Computed properties of InAs7O12 (P1)

InAs7O12 was derived from Bi2O3 (P21/c) by replacing 87.5% of the Bi by Sb in an ordered pattern, then replacing Sb by As, then replacing Bi by In.

Method
rev-vdW-DF2: plane-wave DFT (VASP), gave the structure
HSE06+D3(BJ): hybrid DFT (VASP), at the rev-vdW-DF2 geometry

Computing times, on virtual CPUs of a shared Intel Xeon server
Method | k-points | One run
rev-vdW-DF2 (VASP) | 5×3×3 | 3 min on 4 CPUs
r2SCAN+D3(BJ) (VASP) | 5×3×3 | 4.1 min on 6 CPUs
TASK (VASP) | 5×3×3 | 32 min on 2 CPUs
DD-r2SCANH (VASP) | 3×2×2 | 5.4 min on 16 CPUs
HSE06+D3(BJ) (VASP) | 3×2×2 | 5.6 min on 16 CPUs
One run is the wall time to compute the 20-atom cell from scratch, at fixed geometry with those k-points, plus any analysis of its bands, orbitals and charges, which differs between methods. One run of DD-r2SCANH (VASP) leaves out the run for its permittivity. Semilocal runs correct the energies, forces and stresses of HSE06+D3(BJ) (VASP) for a coarse k-mesh, and a single run's time leaves them out.

The HSE06+D3(BJ) k-mesh is coarse, which can put its gap about 0.05 eV off.

Structure
The crystal is triclinic (P1). Its primitive cell in fractional coordinates:
a, b, c = 5.525, 7.915, 8.374 Å; α, β, γ = 87.46°, 126.58°, 89.5°
O 0.3393 0.53 0.0313
O 0.8297 0.4709 0.0236
O 0.7184 0.9995 0.4774
O 0.2208 0.0109 0.4762
O 0.3362 0.6526 0.3234
O 0.6198 0.3786 0.6611
O 0.6818 0.1325 0.1559
O 0.2686 0.9237 0.8159
O 0.1788 0.1369 0.1393
O 0.7438 0.8414 0.7836
O 0.8765 0.6166 0.3504
O 0.2324 0.3075 0.7322
As 0.0681 0.2019 0.3164
As 0.9099 0.8113 0.6552
As 0.9243 0.6752 0.153
As 0.4391 0.4898 0.7482
As 0.5571 0.4919 0.2946
As 0.495 0.0296 0.7502
As 0.4946 0.9738 0.2134
In 0.0659 0.3255 0.8988

Properties
Band gap (eV): rev-vdW-DF2 gives 2.26, HSE06+D3(BJ) gives 3.43
Formation energy (eV/atom): rev-vdW-DF2 gives −1.268
Volume per atom (Å³): rev-vdW-DF2 gives 14.68

In rev-vdW-DF2 the gap is indirect; the valence edge is mainly O p; the conduction edge is mainly As p, O p and In s. The machine-learned potential SevenNet-0+D3(BJ) has no result, as it relaxes the crystal to another structure.